Relaxed structures: Cs2Zn2Cl3Br3

Biaxial strain was applied to Cs2Zn2Cl3Br3 in the (10-10) plane. Positive strain is tensile. The atoms and the rest of the lattice relaxed, so that the only stress is the imposed one.

Cs2Zn2Cl3Br3 (P-6m2), relaxed in PBE (VASP):
{"group": "P-6m2", "cell": {"a": 7.626, "c": 6.346}, "sites": [["Br", "3k", 0.3166, 0.1583, 0.5], ["Cl", "3j", 0.1486, 0.2972, 0], ["Cs", "1d", "1/3", "2/3", 0.5], ["Cs", "1e", "2/3", "1/3", 0], ["Zn", "2g", 0, 0, 0.2434]]}

Cs2Zn2Cl3Br3 (P-6m2), -1.2% biaxial strain in the (10-10) plane, relaxed in PBE (VASP):
{"group": "Amm2", "cell": {"a": 6.27, "b": 7.536, "c": 13.304}, "sites": [["Br", "2b", 0.5, 0, 0.8415], ["Br", "4e", 0.5, 0.2404, 0.0788], ["Cl", "2a", 0, 0, 0.1486], ["Cl", "4d", 0, 0.226, 0.9261], ["Cs", "2a", 0, 0, 0.6675], ["Cs", "2b", 0.5, 0, 0.3326], ["Zn", "4c", 0.2437, 0, 0]]}

Cs2Zn2Cl3Br3 (P-6m2), +1.2% biaxial strain in the (10-10) plane, relaxed in PBE (VASP):
{"group": "Amm2", "cell": {"a": 6.423, "b": 7.719, "c": 13.118}, "sites": [["Br", "2b", 0.5, 0, 0.1582], ["Br", "4e", 0.5, 0.2345, 0.9206], ["Cl", "2a", 0, 0, 0.8514], ["Cl", "4d", 0, 0.2198, 0.0747], ["Cs", "2a", 0, 0, 0.3338], ["Cs", "2b", 0.5, 0, 0.666], ["Zn", "4c", 0.243, 0, 0]]}

Cs2Zn2Cl3Br3 (P-6m2), +2.4% biaxial strain in the (10-10) plane, relaxed in PBE (VASP):
{"group": "Amm2", "cell": {"a": 6.499, "b": 7.81, "c": 13.03}, "sites": [["Br", "2b", 0.5, 0, 0.1581], ["Br", "4e", 0.5, 0.2316, 0.9202], ["Cl", "2a", 0, 0, 0.8515], ["Cl", "4d", 0, 0.217, 0.0751], ["Cs", "2a", 0, 0, 0.3344], ["Cs", "2b", 0.5, 0, 0.6652], ["Zn", "4c", 0.2427, 0, 0.0001]]}

Cs2Zn2Cl3Br3 (P-6m2), +2.4% biaxial strain in the (10-10) plane, other dimensions held, relaxed in PBE (VASP):
{"group": "Amm2", "cell": {"a": 6.499, "b": 7.81, "c": 13.211}, "sites": [["Br", "2b", 0.5, 0, 0.1567], ["Br", "4e", 0.5, 0.2314, 0.9213], ["Cl", "2a", 0, 0, 0.8531], ["Cl", "4d", 0, 0.2168, 0.074], ["Cs", "2a", 0, 0, 0.3334], ["Cs", "2b", 0.5, 0, 0.666], ["Zn", "4c", 0.2427, 0, 0.0001]]}
